Relaxed structures from a DFT study of interstitial Al in Si3N4 (P31c)

They can include metastable forms and reference structures, such as a clean host or a free molecule. Learned potentials proposed many of the starting structures, and made any amorphous part.

A periodic cell (AlN48Si36, atomic moments summing to 0.5 μB), relaxed in r2SCAN:
85
Lattice="3.8763 -6.7139 5.6197 -7.7525 0 5.6197 -3.8763 -6.7139 -5.6197" pbc="T T T"
N -3.871 -6.737 -3.991
N -2.688 -8.862 -2.604
N -6.328 -6.65 -2.608
N -2.612 -4.636 -2.635
N -1.702 -11.09 -1.311
N -5.055 -9.33 -1.287
N -8.794 -6.419 -1.293
N -1.034 -6.402 -1.3
N -1.206 -2.6 -1.298
Si -3.571 -8.43 -1.176
N -3.878 -6.731 -1.169
Si -5.507 -6.14 -1.154
Si -2.573 -5.6 -1.191
N -5.568 -4.439 -1.183
Si -1.34 -9.996 -0.027
Si -6.202 -9.588 -0.009
Si -7.991 -7.267 -0.016
Si -0.221 -7.246 -0.03
Si -2.314 -2.896 -0.003
Si -5.32 -3.329 0.058
N -2.636 -8.839 0.216
N -6.349 -6.758 0.21
N -2.709 -4.565 0.194
N -1.131 -10.928 1.382
N -1.09 -6.914 1.446
N -5.589 -9.02 1.524
N -8.789 -7.031 1.521
N -1.754 -2.305 1.528
Si 0.338 -11.752 1.576
Si -10.317 -7.852 1.637
Si -2.576 -7.797 1.597
Si -5.537 -7.297 1.637
N -3.911 -6.708 1.637
Si -3.578 -5.009 1.642
N -5.032 -4.06 1.584
Si -1.635 -0.559 1.633
N -3.984 -11.205 2.428
N -7.752 -4.471 2.489
N -0.033 -4.485 2.485
Si -4.111 -12.854 2.81
Al -2.297 -10.634 2.756
Si -5.267 -10.167 2.785
Si -7.988 -6.159 2.79
Si -0.225 -6.202 2.809
Si -6.198 -3.81 2.838
Si 1.539 -3.84 2.785
Si -9.108 -3.443 2.78
Si -1.371 -3.445 2.804
N -6.575 -11.28 3.044
N -6.344 -6.683 3.019
N 1.478 -6.595 2.98
N -2.659 -4.589 3.024
N -6.572 -2.126 3.04
N -2.48 -8.74 3.076
Si -0.35 -8.824 3.296
N -5.015 -9.306 4.295
N -5.585 -4.4 4.348
Si -6.432 -12.296 4.438
Si -3.543 -8.393 4.443
N -1.033 -6.317 4.386
Si -5.516 -6.131 4.44
Si 2.254 -6.093 4.441
N -3.882 -6.697 4.453
Si -2.588 -5.553 4.459
Si -7.466 -1.684 4.456
N -0.082 -8.929 5.24
N -7.741 -8.94 5.31
N -3.901 -2.237 5.288
Si -6.153 -9.592 5.594
Si -5.246 -3.271 5.613
Si -0.243 -7.18 5.654
N -6.457 -11.289 5.82
N -6.331 -6.728 5.824
N 1.417 -6.747 5.808
N -2.698 -4.555 5.844
N -6.535 -2.124 5.83
N -2.666 -8.832 5.858
N -5.523 -9.01 7.124
N -5.061 -4.086 7.136
Si -5.486 -7.27 7.236
N -1.025 -7.057 7.177
Si -2.574 -7.835 7.274
N -3.864 -6.697 7.254
Si -3.59 -4.99 7.264
N -3.881 -6.696 10.083

A periodic cell (AlN48Si36, charge -4, atomic moments summing to 0.4 μB), relaxed in r2SCAN:
85
Lattice="3.8763 -6.7139 5.6197 -7.7525 0 5.6197 -3.8763 -6.7139 -5.6197" pbc="T T T"
N -3.862 -6.81 -3.996
N -2.602 -4.826 -2.657
N -2.699 -8.95 -2.619
N -6.321 -6.709 -2.596
N -1.662 -11.067 -1.283
N -5.044 -9.385 -1.279
N -8.76 -6.396 -1.3
N -1.054 -6.448 -1.276
Si -3.564 -8.483 -1.191
N -3.9 -6.785 -1.159
Si -5.516 -6.13 -1.163
Si -2.588 -5.652 -1.165
N -5.547 -4.439 -1.165
N -1.11 -2.625 -1.171
Si -1.333 -10.006 0.016
Si -6.196 -9.589 -0.009
Si -8.002 -7.264 -0.017
Si -0.265 -7.255 0.046
Si -5.263 -3.283 0.034
Si -2.298 -2.895 0.049
N -2.649 -8.861 0.208
N -6.376 -6.748 0.202
N -2.729 -4.573 0.194
N -1.171 -11.095 1.313
N -1.257 -6.824 1.4
N -5.619 -9.001 1.521
N -8.791 -7.041 1.527
Si 0.327 -11.822 1.565
Si -2.667 -7.781 1.594
Si -5.587 -7.265 1.644
N -3.993 -6.657 1.596
Si -3.626 -4.988 1.638
N -5.101 -4.059 1.586
N -1.687 -2.349 1.58
Si -1.627 -0.604 1.642
Si -10.302 -7.903 1.659
N -3.85 -11.163 2.477
N -0.05 -4.614 2.517
N -7.885 -4.382 2.551
Si -4.062 -12.806 2.791
Al -2.069 -10.362 2.787
Si -5.15 -10.128 2.783
Si -0.179 -6.528 2.839
Si -8.08 -6.064 2.807
Si 1.524 -3.994 2.786
Si -6.3 -3.792 2.813
Si -1.335 -3.53 2.812
Si 0.054 -8.849 2.915
Si -9.452 -3.245 2.857
N -6.494 -11.275 3.016
N -2.948 -8.71 2.957
N -6.409 -6.626 3.006
N 1.648 -6.385 2.958
N -2.695 -4.592 3.031
N -6.554 -2.087 3.026
N -5.085 -9.299 4.316
N -5.622 -4.363 4.332
Si -6.391 -12.271 4.426
Si -3.632 -8.36 4.434
N -1.062 -6.353 4.42
Si -5.575 -6.089 4.431
N -3.948 -6.651 4.474
Si 2.311 -6.064 4.486
Si -2.591 -5.573 4.455
Si -7.431 -1.683 4.463
N -7.743 -8.947 5.343
N -3.888 -2.232 5.266
N -0.01 -8.955 5.483
Si -6.145 -9.588 5.627
Si -0.236 -7.245 5.642
Si -5.226 -3.273 5.604
N -6.448 -11.294 5.827
N -2.621 -8.774 5.791
N 1.439 -6.782 5.804
N -6.379 -6.676 5.819
N -2.695 -4.543 5.832
N -6.478 -2.113 5.826
N -5.275 -8.969 6.991
N -5.031 -4.076 7.127
Si -2.568 -7.806 7.243
Si -5.511 -7.257 7.223
N -1.02 -7 7.177
N -3.847 -6.668 7.231
Si -3.557 -4.984 7.265
N -3.822 -6.682 10.107

A periodic cell (AlN96Si72, charge +3), relaxed in r2SCAN:
169
Lattice="0 13.4278 0 11.6288 6.7139 0 -3.8763 6.7139 -11.2395" pbc="T T T"
Si -0.225 19.589 -11.234
Si 7.537 19.583 -11.203
Si 5.446 23.964 -11.216
N -2.663 8.854 -11.022
N 1.247 11.314 -11.024
N -2.455 13.411 -11.014
N 5.305 13.401 -11.025
N 1.201 15.567 -11.026
N -2.625 18.037 -11.022
N 5.127 18.04 -11.027
N 1.416 20.124 -11.011
N 5.085 22.277 -11.007
N 2.718 9.336 -9.708
N -1.69 11.12 -9.706
N 2.851 13.123 -9.715
N -1.167 16.04 -9.717
N 6.591 16.053 -9.711
N 2.185 17.825 -9.709
N -1.03 19.84 -9.676
N 6.716 19.839 -9.698
N 6.071 24.542 -9.699
Si 1.321 12.315 -9.608
Si 6.121 12.849 -9.598
Si -1.626 12.854 -9.595
N 0 13.43 -9.594
N 7.753 13.432 -9.585
Si 0.313 15.131 -9.6
Si 8.052 15.132 -9.622
Si -2.566 19.021 -9.598
Si 5.188 19.019 -9.594
Si 2.248 19.552 -9.6
N 3.87 20.142 -9.584
Si 4.185 21.842 -9.586
N 0.004 8.969 -8.751
N 3.877 15.661 -8.734
N 7.747 22.378 -8.742
Si -0.189 7.297 -8.462
Si 1.58 9.628 -8.446
Si -1.347 9.999 -8.45
Si 3.654 13.971 -8.436
Si -2.31 16.312 -8.441
Si 5.446 16.318 -8.438
Si 2.523 16.692 -8.44
Si 7.528 20.691 -8.425
Si 6.398 23.41 -8.427
N -2.637 8.842 -8.22
N 1.212 11.302 -8.215
N -2.462 13.431 -8.21
N 5.298 13.445 -8.213
N 1.24 15.54 -8.209
N -2.65 18.012 -8.206
N 5.085 18.006 -8.21
N 1.414 20.147 -8.196
N 5.112 22.26 -8.201
N 2.137 9.033 -6.883
N -1.12 10.748 -6.862
N 6.604 10.804 -6.891
N 2.846 13.718 -6.904
N -1.709 15.721 -6.903
N 6.082 15.737 -6.902
N 2.718 17.521 -6.904
N 6.714 20.443 -6.897
N -0.958 7.169 -6.779
Si 2.247 7.303 -6.799
Si 0.339 11.734 -6.791
Si 8.066 11.713 -6.797
N -0.007 13.418 -6.783
N 7.749 13.426 -6.775
Si -1.637 13.99 -6.797
Si 6.099 14.004 -6.792
Si 1.319 14.532 -6.798
Si 8.997 14.564 -6.845
Si 4.186 18.442 -6.795
N 3.859 20.145 -6.768
Si 5.19 21.267 -6.782
N 0.025 17.803 -5.976
N 3.889 11.196 -5.937
N 7.728 17.89 -5.947
Si -0.199 5.985 -5.667
Si 2.552 10.17 -5.629
Si 5.458 10.539 -5.617
Si 3.657 12.884 -5.62
Si -1.366 16.811 -5.624
Si 6.36 16.874 -5.631
Si 1.622 17.179 -5.626
Si 9.303 17.35 -5.624
Si 7.512 19.595 -5.62
N 1.331 6.782 -5.372
N 5.081 8.854 -5.401
N 1.24 11.29 -5.392
N 9.055 11.35 -5.425
N 5.298 13.415 -5.398
N 1.234 15.521 -5.391
N 5.104 18.032 -5.4
N 9.175 20.078 -5.415
N 9.139 15.559 -5.348
Al -0.622 8.318 -5.08
N -1.027 6.516 -4.153
N -1.155 2.608 -4.089
N 2.713 9.321 -4.105
N 6.081 11.12 -4.091
N 2.851 13.112 -4.083
N 6.606 16.061 -4.103
N 2.168 17.834 -4.104
N 9.931 17.839 -4.076
N 6.719 19.838 -4.089
Si 2.248 6.132 -3.969
N 3.862 6.717 -3.979
Si 4.201 8.414 -3.976
Si 1.319 12.31 -3.98
Si 9.035 12.309 -3.989
Si 6.107 12.851 -3.974
N 0.001 13.421 -3.974
N 7.751 13.448 -3.987
Si 0.324 15.117 -3.97
Si 5.188 19.023 -3.973
Si 9.998 19.588 -3.969
Si 8.04 15.14 -3.931
N -0.041 8.917 -3.332
N 7.757 8.963 -3.131
N 3.877 15.669 -3.132
Si 7.528 7.273 -2.811
Si 1.602 9.621 -2.836
Si 9.33 9.604 -2.809
Si 6.401 9.99 -2.81
Si 3.652 13.98 -2.806
Si 5.445 16.321 -2.807
Si 2.528 16.704 -2.808
Si 10.227 16.749 -2.777
Si -0.202 7.192 -2.725
N 1.422 6.716 -2.577
N 5.12 8.832 -2.592
N 1.176 11.273 -2.608
N 8.993 11.314 -2.605
N 5.3 13.455 -2.589
N 1.248 15.546 -2.591
N 9.005 15.541 -2.58
N 5.083 18.008 -2.595
N 9.173 20.172 -2.591
N 2.714 4.106 -1.284
N 6.727 7.022 -1.281
N 2.117 9.024 -1.293
N 9.943 9.036 -1.28
N 6.598 10.813 -1.283
N 2.846 13.732 -1.272
N 10.605 13.755 -1.251
N 6.074 15.743 -1.284
N 10.497 17.484 -1.258
Si 4.192 5.016 -1.167
N 3.878 6.721 -1.168
Si 9.997 7.302 -1.165
Si 5.2 7.839 -1.165
Si 0.322 11.735 -1.161
Si 8.068 11.728 -1.168
N -0.001 13.429 -1.167
N 7.751 13.43 -1.168
Si 6.115 14.009 -1.16
Si 1.318 14.552 -1.168
Si 2.254 7.29 -1.147
Si 9.052 14.554 -1.138
N 0 4.482 -0.314
N 3.871 11.188 -0.314
N 7.762 17.904 -0.319
Si 1.573 3.828 -0.006
Si 7.535 6.166 -0.006
Si 2.518 10.155 -0.002
Si 10.276 10.161 -0.003
Si 5.449 10.537 -0.005
Si 6.406 16.874 -0.005

A periodic cell (AlN96Si72, charge +1), relaxed in r2SCAN:
169
Lattice="0 13.4278 0 11.6288 6.7139 0 -3.8763 6.7139 -11.2395" pbc="T T T"
Si 6.399 16.881 -11.232
N -2.664 17.94 -11.07
N -2.683 8.853 -11.022
N 1.24 11.309 -11.022
N -2.454 13.415 -11.027
N 5.273 13.412 -11.026
N 1.215 15.561 -11.025
N 5.118 18.035 -11.014
N 1.447 20.116 -11.04
N 5.087 22.286 -11.024
N 2.722 9.34 -9.711
N -1.706 11.125 -9.712
N 2.84 13.134 -9.71
N -1.176 15.998 -9.713
N 6.593 16.102 -9.691
N 2.227 17.835 -9.72
N 6.727 19.832 -9.704
N -0.972 19.903 -9.718
N 6.062 24.552 -9.71
Si 1.32 12.307 -9.603
Si -1.635 12.856 -9.606
Si 6.091 12.87 -9.597
N -0.002 13.418 -9.595
N 7.656 13.499 -9.566
Si 0.324 15.108 -9.613
Si 8.038 15.145 -9.592
Al -2.608 19.046 -9.636
Si 5.195 19.019 -9.59
Si 2.27 19.572 -9.619
N 3.891 20.151 -9.593
Si 4.191 21.851 -9.604
N 0.017 9.016 -8.737
N 3.876 15.664 -8.732
N 7.725 22.389 -8.742
Si -0.182 7.35 -8.484
Si 1.599 9.637 -8.428
Si -1.361 10.013 -8.432
Si 3.645 13.976 -8.422
Si -2.325 16.218 -8.428
Si 5.446 16.323 -8.422
Si 2.532 16.7 -8.445
Si 7.518 20.688 -8.428
Si 6.368 23.423 -8.439
N -2.615 8.828 -8.217
N 1.233 11.314 -8.206
N 5.268 13.427 -8.196
N -2.454 13.476 -8.219
N 1.239 15.544 -8.213
N 5.069 18.008 -8.203
N 1.445 20.2 -8.227
N 5.11 22.26 -8.207
N -2.425 17.962 -8.066
Si -0.426 18.103 -7.952
N -1.014 6.961 -6.942
N 2.198 9.04 -6.899
N -1.161 10.825 -6.902
N 6.617 10.804 -6.911
N 2.839 13.742 -6.888
N -1.681 15.71 -6.87
N 6.076 15.729 -6.901
N 2.686 17.54 -6.906
N 6.724 20.444 -6.897
Si 2.259 7.314 -6.79
Si 0.324 11.725 -6.789
N 0.004 13.422 -6.784
N 7.769 13.398 -6.783
Si -1.625 13.968 -6.775
Si 6.123 13.992 -6.799
Si 1.312 14.548 -6.786
Si 9.058 14.544 -6.809
Si 4.183 18.445 -6.784
N 3.876 20.145 -6.775
Si 5.195 21.265 -6.785
Si 8.084 11.703 -6.741
N -0.075 17.915 -6.003
N 3.889 11.195 -5.939
N 7.751 17.894 -5.941
Si -0.224 6.236 -5.568
Si 2.539 10.162 -5.62
Si 5.459 10.541 -5.621
Si 3.661 12.882 -5.622
Si 6.398 16.861 -5.625
Si 1.583 17.235 -5.619
Si 9.326 17.247 -5.627
Si 7.526 19.579 -5.619
Si -1.43 16.806 -5.546
N 1.421 6.695 -5.405
N 5.095 8.853 -5.405
N 1.256 11.314 -5.409
N 5.308 13.406 -5.405
N 8.981 15.547 -5.415
N 1.175 15.574 -5.405
N 5.112 18.018 -5.403
N 9.169 20.105 -5.397
N 8.97 11.283 -5.337
N -1.031 6.4 -4.066
N 2.719 9.329 -4.098
N 6.071 11.115 -4.09
N 2.849 13.126 -4.094
N 6.597 16.044 -4.094
N 2.137 17.828 -4.092
N 9.938 17.818 -4.095
N 6.724 19.833 -4.089
N -1.153 2.616 -4.042
Si 2.248 6.138 -3.971
N 3.876 6.71 -3.977
Si 4.192 8.417 -3.983
Si 1.32 12.302 -3.984
Si 6.12 12.85 -3.978
N -0.004 13.419 -3.978
N 7.753 13.427 -3.971
Si 0.318 15.111 -3.959
Si 8.071 15.127 -3.983
Si 5.194 19.015 -3.978
Si 9.995 19.549 -3.969
Si 9.055 12.302 -3.936
N 0.003 8.947 -3.124
N 7.753 8.952 -3.116
N 3.871 15.669 -3.133
Si -0.219 7.272 -2.784
Si 7.532 7.261 -2.81
Si 1.579 9.602 -2.819
Si 9.315 9.598 -2.766
Si 6.399 9.987 -2.811
Si 3.653 13.979 -2.813
Si 5.448 16.316 -2.818
Si 2.519 16.696 -2.805
Si 10.277 16.699 -2.814
N 1.419 6.728 -2.592
N 5.121 8.827 -2.597
N 1.204 11.284 -2.614
N 8.967 11.289 -2.562
N 5.299 13.455 -2.598
N 1.251 15.53 -2.587
N 9.004 15.534 -2.601
N 5.08 18.002 -2.597
N 9.177 20.167 -2.591
N 2.711 4.094 -1.28
N 6.716 7.015 -1.286
N 2.216 9.012 -1.301
N 9.94 9.021 -1.252
N 6.59 10.81 -1.281
N 2.856 13.733 -1.276
N 10.6 13.74 -1.267
N 6.064 15.745 -1.285
N 10.448 17.53 -1.296
Si 4.189 5.007 -1.17
N 3.879 6.707 -1.166
Si 2.254 7.288 -1.174
Si 10.002 7.282 -1.157
Si 5.191 7.834 -1.175
Si 0.315 11.702 -1.179
Si 8.058 11.731 -1.151
N 0.004 13.412 -1.161
N 7.759 13.432 -1.168
Si 6.133 14.013 -1.181
Si 1.317 14.537 -1.155
Si 9.069 14.557 -1.167
N -0.004 4.484 -0.324
N 3.875 11.184 -0.274
N 7.745 17.907 -0.312
Si 1.561 3.822 -0.006
Si 7.518 6.166 -0.005
Si 2.506 10.143 -0.017
Si 5.452 10.537 0
Si 3.673 12.884 0
Si 11.41 12.88 0.001
Si 6.399 16.87 -0.007
Si 9.322 17.262 -0.01

A periodic cell (AlN96Si72, charge -1), relaxed in r2SCAN:
169
Lattice="0 13.4278 0 11.6288 6.7139 0 -3.8763 6.7139 -11.2395" pbc="T T T"
Si -1.346 16.884 -11.201
Si 6.404 16.88 -11.236
Si 7.535 19.602 -11.211
N -2.674 8.86 -11.031
N 1.25 11.324 -11.043
N -2.461 13.427 -10.974
N 5.308 13.406 -11.026
N 1.212 15.567 -11.012
N -2.632 18.037 -11.019
N 5.125 18.04 -11.018
N 1.421 20.129 -11.031
N 5.078 22.283 -11.026
N 2.713 9.344 -9.747
N -1.681 11.117 -9.715
N 2.849 13.123 -9.719
N -1.154 16.066 -9.678
N 6.586 16.054 -9.709
N 2.194 17.829 -9.716
N -1.037 19.843 -9.73
N 6.717 19.838 -9.69
N 6.065 24.542 -9.711
Si 1.315 12.311 -9.617
Si -1.63 12.853 -9.574
Si 6.12 12.852 -9.595
N -0.001 13.436 -9.594
N 7.748 13.441 -9.594
Si 0.315 15.137 -9.589
Si 8.061 15.143 -9.607
Si -2.568 19.031 -9.595
Si 5.185 19.024 -9.586
Si 2.238 19.56 -9.61
N 3.866 20.147 -9.595
Si 4.18 21.851 -9.597
N 3.87 15.668 -8.755
N 0.007 8.944 -8.7
N 7.748 22.384 -8.733
Si -0.244 7.246 -8.435
Si 1.598 9.618 -8.447
Si -1.344 9.997 -8.432
Si 3.641 13.981 -8.432
Si -2.315 16.331 -8.416
Si 5.439 16.315 -8.429
Si 2.527 16.709 -8.433
Si 7.523 20.698 -8.416
Si 6.393 23.417 -8.42
N -2.637 8.845 -8.226
N 1.192 11.3 -8.238
N -2.461 13.464 -8.199
N 5.281 13.451 -8.223
N 1.25 15.555 -8.214
N -2.699 18.011 -8.218
N 5.077 18.002 -8.21
N 1.399 20.127 -8.225
N 5.131 22.24 -8.221
N -1.144 6.909 -6.98
N 2.35 9.019 -7.022
Si 2.263 7.312 -6.854
N 6.561 10.819 -6.895
N -1.18 10.878 -6.933
N 2.84 13.737 -6.905
N 6.04 15.736 -6.896
N -1.7 15.773 -6.883
N 2.713 17.522 -6.898
N 6.72 20.44 -6.891
Si 8.036 11.729 -6.787
Si 0.31 11.789 -6.819
N 7.704 13.423 -6.793
N -0.021 13.475 -6.819
Si -1.639 14.038 -6.783
Si 6.078 13.997 -6.781
Si 9.018 14.535 -6.822
Si 1.315 14.559 -6.795
Si 4.193 18.427 -6.771
N 3.87 20.121 -6.784
Si 5.187 21.263 -6.774
N 3.794 11.126 -5.886
N 7.764 17.904 -5.939
N 0.018 17.954 -5.927
Si -0.271 6.222 -5.637
Si 5.388 10.541 -5.619
Si 3.593 12.809 -5.622
Si -1.335 16.91 -5.62
Si 6.415 16.864 -5.624
Si 1.573 17.245 -5.609
Si 9.334 17.233 -5.646
Si 7.543 19.589 -5.62
Si 2.32 10.044 -5.527
N 1.296 11.523 -5.462
N 8.854 15.562 -5.453
N 1.31 6.953 -5.423
N 5.139 8.844 -5.397
N 8.993 11.334 -5.407
N 5.255 13.366 -5.414
N 1.178 15.565 -5.42
N 5.145 18.029 -5.401
N 9.182 20.13 -5.401
Si 0.304 8.844 -5.158
N -1.149 2.659 -4.086
N -1.04 6.397 -4.055
N 6.063 11.107 -4.087
N 2.848 13.156 -4.068
N 6.583 16.053 -4.082
N 2.187 17.78 -4.116
N 9.961 17.816 -4.104
N 6.777 19.813 -4.077
Al 2.268 6.175 -3.96
N 3.986 6.758 -3.97
Si 4.284 8.42 -3.952
Si 9.049 12.31 -3.975
Si 1.319 12.363 -3.98
Si 6.096 12.836 -3.989
N 7.728 13.425 -3.976
N -0.015 13.458 -3.955
Si 8.041 15.123 -3.995
Si 0.31 15.152 -3.978
Si 5.22 19.04 -3.978
Si 10.001 19.568 -3.982
N 2.887 9.408 -3.944
N 0.067 8.925 -3.173
N 7.781 8.957 -3.115
N 3.879 15.675 -3.107
Si 7.544 7.269 -2.807
Si 1.679 9.629 -2.757
Si 9.34 9.62 -2.807
Si 6.432 9.998 -2.804
Si 3.661 13.994 -2.809
Si 5.441 16.334 -2.813
Si 2.518 16.712 -2.835
Si 10.28 16.701 -2.821
Si -0.215 7.194 -2.743
N 5.194 8.829 -2.556
N 1.201 11.297 -2.61
N 8.955 11.302 -2.584
N 5.297 13.451 -2.594
N 1.247 15.542 -2.592
N 9.022 15.526 -2.623
N 5.097 18.017 -2.593
N 9.186 20.158 -2.586
N 1.384 6.731 -2.482
N 2.716 4.101 -1.289
N 6.74 7.017 -1.272
N 9.954 9.036 -1.275
N 6.602 10.822 -1.27
N 2.85 13.74 -1.278
N 6.075 15.747 -1.293
N 10.494 17.486 -1.285
Si 4.185 5.027 -1.185
Si 10.007 7.299 -1.169
Si 5.209 7.835 -1.156
N 2.18 9.041 -1.211
Si 0.324 11.726 -1.173
Si 8.067 11.738 -1.16
N 0.004 13.425 -1.159
N 7.748 13.438 -1.166
N 10.583 13.75 -1.238
Si 6.119 14.014 -1.178
Si 1.319 14.554 -1.173
Si 9.055 14.56 -1.168
N 3.875 6.729 -1.147
Si 2.236 7.299 -1.129
N 0.001 4.491 -0.304
N 3.88 11.194 -0.306
N 7.767 17.909 -0.332
Si 1.578 3.835 -0.012
Si 7.541 6.164 -0.004
Si 5.452 10.536 -0.004
Si 3.656 12.883 -0.01
Si 6.406 16.882 -0.027
Si 9.33 17.249 -0.001

A periodic cell (AlN96Si72, charge -3), relaxed in r2SCAN:
169
Lattice="0 13.4278 0 11.6288 6.7139 0 -3.8763 6.7139 -11.2395" pbc="T T T"
Si 3.667 12.866 -11.224
Si 1.574 17.266 -11.234
Si 2.516 23.583 -11.221
Si 5.442 23.953 -11.219
N -2.465 13.43 -11.05
N -2.577 8.831 -11.048
N 1.263 11.338 -11.031
N 5.32 13.349 -11.035
N 1.223 15.58 -11.026
N -2.619 17.991 -11.035
N 5.12 18 -11.05
N 1.391 20.118 -11.035
N 5.041 22.276 -11.028
N 6.621 15.836 -9.896
N -1.569 11.181 -9.803
N 6.613 19.906 -9.803
N 2.665 9.355 -9.689
Si -1.552 12.902 -9.66
N 2.89 13.116 -9.695
Si 8.085 15.022 -9.679
N -1.143 16.04 -9.718
N 2.151 17.849 -9.704
N -1.036 19.8 -9.709
N 3.797 20.187 -9.652
N 6.066 24.485 -9.689
Si 1.355 12.32 -9.591
Si 6.13 12.8 -9.584
N 7.766 13.323 -9.628
N 0.076 13.463 -9.636
Si 0.351 15.16 -9.581
Si -2.547 18.941 -9.582
Si 5.111 19.051 -9.642
Si 2.19 19.584 -9.584
Si 4.139 21.86 -9.59
N 3.915 15.679 -8.751
N -0.127 9.047 -8.699
N 7.722 22.219 -8.694
Si -0.321 7.364 -8.44
Si 1.463 9.621 -8.431
Si 3.707 14.036 -8.438
Si -2.346 16.164 -8.439
Al 5.681 16.453 -8.403
Si 2.621 16.719 -8.436
Si 6.427 23.308 -8.431
N -2.578 8.579 -8.292
Si -1.7 10.158 -8.332
N -2.251 13.654 -8.302
N 4.816 18.122 -8.283
Si 7.567 20.311 -8.338
N 1.236 11.328 -8.2
N 5.314 13.401 -8.202
N 1.273 15.577 -8.202
N -2.688 17.899 -8.225
N 1.355 20.23 -8.227
N 5.061 22.259 -8.201
Si 7.765 17.91 -7.906
N -1.042 6.983 -6.877
N 2.13 9.054 -6.893
N 6.592 10.744 -6.895
N 2.881 13.744 -6.898
N -1.662 15.745 -6.87
N 2.683 17.538 -6.874
Si 2.192 7.328 -6.801
N -1.066 10.79 -6.776
Si 0.356 11.735 -6.774
Si 8.06 11.657 -6.807
N 7.741 13.347 -6.769
N 0.058 13.438 -6.758
Si -1.561 14.025 -6.792
Si 6.12 13.966 -6.773
Si 9.044 14.477 -6.798
Si 1.361 14.568 -6.801
Si 4.133 18.486 -6.806
N 6.678 20.507 -6.791
Si 5.149 21.283 -6.778
N 6.055 15.645 -6.745
N 3.814 20.19 -6.748
N 3.874 11.178 -5.926
N -0.003 17.9 -5.903
N 7.757 17.895 -5.894
Si -0.224 6.156 -5.621
Si 2.523 10.151 -5.622
Si 5.446 10.53 -5.622
Si 3.655 12.866 -5.629
Si 6.354 16.824 -5.595
Si -1.35 16.869 -5.621
Si 1.565 17.244 -5.619
Si 9.375 17.224 -5.579
Si 7.526 19.63 -5.592
N 1.406 6.701 -5.398
N 5.05 8.86 -5.381
N 1.281 11.332 -5.379
N 8.992 11.293 -5.4
N 5.299 13.341 -5.388
N 8.952 15.544 -5.415
N 1.222 15.559 -5.395
N 5.117 18.046 -5.422
N 9.196 20.102 -5.421
N -1.157 2.609 -4.095
N -1.038 6.401 -4.09
N 2.704 9.329 -4.083
N 6.067 11.095 -4.081
N 2.857 13.126 -4.086
N 2.187 17.828 -4.09
Si 2.244 6.134 -3.992
N 3.875 6.71 -3.964
Si 4.176 8.414 -3.969
Si 1.33 12.312 -3.967
Si 9.059 12.3 -3.992
Si 6.122 12.827 -3.973
N 0.001 13.421 -3.966
N 7.747 13.425 -3.974
Si 0.317 15.123 -3.987
Si 8.062 15.127 -3.977
N 6.612 16.081 -4.029
N 9.923 17.819 -4.038
Si 5.192 19.013 -3.984
Si 10 19.556 -3.975
N 6.739 19.813 -4.047
N 7.745 8.935 -3.131
N -0.007 8.951 -3.121
N 3.889 15.664 -3.121
Si -0.23 7.259 -2.821
Si 7.539 7.252 -2.784
Si 1.564 9.606 -2.812
Si 9.319 9.593 -2.834
Si 6.398 9.972 -2.809
Si 3.668 13.974 -2.816
Si 5.454 16.325 -2.78
Si 2.534 16.7 -2.823
Si 10.271 16.691 -2.778
N 1.417 6.738 -2.611
N 5.119 8.817 -2.586
N 1.202 11.291 -2.589
N 8.948 11.279 -2.616
N 5.307 13.445 -2.592
N 1.259 15.535 -2.611
N 8.998 15.526 -2.587
N 5.082 18.01 -2.588
N 9.183 20.158 -2.588
N 2.722 4.102 -1.308
N 6.731 7.02 -1.258
N 2.196 9.025 -1.297
N 9.944 9.022 -1.327
N 6.587 10.804 -1.288
N 2.852 13.704 -1.302
N 10.595 13.724 -1.301
N 6.053 15.735 -1.255
N 10.472 17.509 -1.256
Si 4.187 5.019 -1.163
N 3.871 6.72 -1.173
Si 2.237 7.294 -1.186
Si 10.011 7.297 -1.155
Si 5.195 7.837 -1.153
Si 0.317 11.721 -1.155
Si 8.069 11.705 -1.178
N 0.014 13.428 -1.171
N 7.747 13.41 -1.178
Si 6.118 13.997 -1.158
Si 1.341 14.547 -1.185
Si 9.063 14.534 -1.156
N 0.013 4.467 -0.304
N 3.875 11.18 -0.344
N 7.749 17.892 -0.316
Si 1.604 3.822 -0.003
Si 2.541 10.133 -0.004
Si 10.292 10.114 -0.011
Si 3.636 12.859 -0.001
Si 11.388 12.877 0
